Relaxed structures: NbCrN

Shear strain was applied to NbCrN between [100] and [001]. The strain is the decrease of the right angle between them, in hundredths of a radian. Only the atoms relaxed in the strained cells.

NbCrN (P4/nmm), relaxed in AM05 (VASP):
{"group": "P4/nmm", "origin": 2, "cell": {"a": 3.009, "c": 7.285}, "sites": [["Cr", "2c", 0.25, 0.25, 0.9153], ["N", "2c", 0.25, 0.25, 0.6396], ["Nb", "2c", 0.25, 0.25, 0.3232]]}

NbCrN (P4/nmm), +1.5% shear strain between [100] and [001], relaxed in r2SCAN (our DFT code):
{"group": "P2_1/m", "cell": {"a": 3.009, "b": 3.009, "c": 7.358, "beta": 90.86}, "sites": [["Cr", "2e", 0.2512, 0.75, 0.9147], ["N", "2e", 0.2506, 0.75, 0.6379], ["Nb", "2e", 0.2484, 0.75, 0.3217]]}

NbCrN (P4/nmm), +1.5% shear strain between [100] and [001], relaxed in PBEsol (our DFT code):
{"group": "P2_1/m", "cell": {"a": 2.999, "b": 2.998, "c": 7.273, "beta": 90.86}, "sites": [["Cr", "2e", 0.2514, 0.75, 0.9142], ["N", "2e", 0.2504, 0.75, 0.6391], ["Nb", "2e", 0.2488, 0.75, 0.3253]]}

NbCrN (P4/nmm), +1.5% shear strain between [100] and [001], relaxed in SOGGA (VASP):
{"group": "P2_1/m", "cell": {"a": 2.99, "b": 2.99, "c": 7.251, "beta": 90.86}, "sites": [["Cr", "2e", 0.2515, 0.75, 0.914], ["N", "2e", 0.2502, 0.75, 0.6385], ["Nb", "2e", 0.2489, 0.75, 0.3257]]}

NbCrN (P4/nmm), +3% shear strain between [100] and [001], relaxed in r2SCAN (our DFT code):
{"group": "P2_1/m", "cell": {"a": 3.009, "b": 3.009, "c": 7.359, "beta": 91.72}, "sites": [["Cr", "2e", 0.2524, 0.75, 0.9147], ["N", "2e", 0.2511, 0.75, 0.6379], ["Nb", "2e", 0.2469, 0.75, 0.3217]]}

NbCrN (P4/nmm), +3% shear strain between [100] and [001], relaxed in PBEsol (our DFT code):
{"group": "P2_1/m", "cell": {"a": 2.999, "b": 2.998, "c": 7.274, "beta": 91.72}, "sites": [["Cr", "2e", 0.2528, 0.75, 0.9142], ["N", "2e", 0.2508, 0.75, 0.6392], ["Nb", "2e", 0.2475, 0.75, 0.3253]]}

NbCrN (P4/nmm), +3% shear strain between [100] and [001], relaxed in SOGGA (VASP):
{"group": "P2_1/m", "cell": {"a": 2.991, "b": 2.99, "c": 7.251, "beta": 91.72}, "sites": [["Cr", "2e", 0.2527, 0.75, 0.914], ["N", "2e", 0.2505, 0.75, 0.6386], ["Nb", "2e", 0.2478, 0.75, 0.3257]]}

NbCrN (P4/nmm), +4.5% shear strain between [100] and [001], relaxed in r2SCAN (our DFT code):
{"group": "P2_1/m", "cell": {"a": 3.009, "b": 3.009, "c": 7.36, "beta": 92.58}, "sites": [["Cr", "2e", 0.2535, 0.75, 0.9147], ["N", "2e", 0.2516, 0.75, 0.638], ["Nb", "2e", 0.2455, 0.75, 0.3217]]}

NbCrN (P4/nmm), +4.5% shear strain between [100] and [001], relaxed in PBEsol (our DFT code):
{"group": "P2_1/m", "cell": {"a": 2.999, "b": 2.998, "c": 7.275, "beta": 92.58}, "sites": [["Cr", "2e", 0.2542, 0.75, 0.9142], ["N", "2e", 0.251, 0.75, 0.6392], ["Nb", "2e", 0.2464, 0.75, 0.3254]]}

NbCrN (P4/nmm), +4.5% shear strain between [100] and [001], relaxed in AM05 (VASP):
{"group": "P2_1/m", "cell": {"a": 3.009, "b": 3.009, "c": 7.287, "beta": 92.58}, "sites": [["Cr", "2e", 0.2552, 0.75, 0.9153], ["N", "2e", 0.2507, 0.75, 0.6398], ["Nb", "2e", 0.2466, 0.75, 0.3232]]}

NbCrN (P4/nmm), +4.5% shear strain between [100] and [001], relaxed in SOGGA (VASP):
{"group": "P2_1/m", "cell": {"a": 2.991, "b": 2.99, "c": 7.252, "beta": 92.58}, "sites": [["Cr", "2e", 0.2541, 0.75, 0.914], ["N", "2e", 0.2506, 0.75, 0.6387], ["Nb", "2e", 0.2468, 0.75, 0.3258]]}

NbCrN (P4/nmm), +4.5% shear strain between [100] and [001], relaxed in HSE06 (our DFT code):
{"group": "P2_1/m", "cell": {"a": 2.987, "b": 2.986, "c": 7.319, "beta": 92.58}, "sites": [["Cr", "2e", 0.2526, 0.75, 0.9157], ["N", "2e", 0.2515, 0.75, 0.637], ["Nb", "2e", 0.245, 0.75, 0.3216]]}
